Orthorhombic MgOsO4 from first principles

MgOsO4 was modelled from MgRuO4 (Pnc2) by replacing Ru by Os.

Method
Our DFT code relaxed the cell in r2SCAN, with our DFT code's soft PAW datasets, plane waves to 500 eV, Gaussian smearing of 0.1 eV. A copy was also relaxed with PBEsol (our DFT code), the machine-learned potential MACE-MPA-0 and the hybrid HSE06 (our DFT code).

Computing times, on virtual CPUs of a shared Intel Xeon server
Method | k-points | One run
r2SCAN (our DFT code) | 6×7×6 | 2.4 min on 1 CPU
r2SCAN (VASP) | 6×7×6 | not given
PBEsol (our DFT code) | 6×7×6 | 69 s on 1 CPU
revTPSS (VASP) | 6×7×6 | not given
TM (VASP) | 6×7×6 | not given
HSE06 (our DFT code) | 6×7×6 | 3.3 min on 4 CPUs
MACE-MPA-0 | n/a | under 1 s on 1 CPU
One run is the wall time to compute the 12-atom cell from scratch, at fixed geometry with those k-points, plus any analysis of its bands, orbitals and charges, which differs between methods.

The density of states is a broadened average over interpolated bands, and can be 20% or more from the value at the Fermi level itself.

Structure
{"space_group": "Pnc2 (No. 30)", "abc_angstrom": [5.064, 4.529, 5.554], "angles": [90, 90, 90], "sites": [["O", "4c", 0.192, 0.2122, 0.2844], ["O", "4c", 0.6501, 0.2433, 0.0442], ["Mg", "2a", 0, 0, 0.9981], ["Os", "2b", 0.5, 0, 0.3066]]}

Properties
Formation energy (eV/atom): r2SCAN gives −1.702, PBEsol gives −1.622, HSE06 gives −1.455
Volume per atom (Å³): r2SCAN gives 10.62, PBEsol gives 10.61, MACE-MPA-0 gives 11.00, HSE06 gives 10.68
Bulk modulus (GPa): PBEsol gives 166, MACE-MPA-0 gives 130
Density of states within 0.4 eV of E_F (states/eV per atom): r2SCAN gives 0.53, PBEsol gives 0.54
Shear modulus (GPa): PBEsol gives 86, MACE-MPA-0 gives 69
Debye temperature from elasticity (K): PBEsol gives 520, MACE-MPA-0 gives 467
Highest phonon at Γ (cm⁻¹): r2SCAN gives 779, PBEsol gives 767, MACE-MPA-0 gives 677

It has no band gap in r2SCAN, and the states at the Fermi level are mainly Os d and O p.

Stability
At 0 K, r2SCAN finds no imaginary vibration at the zone centre.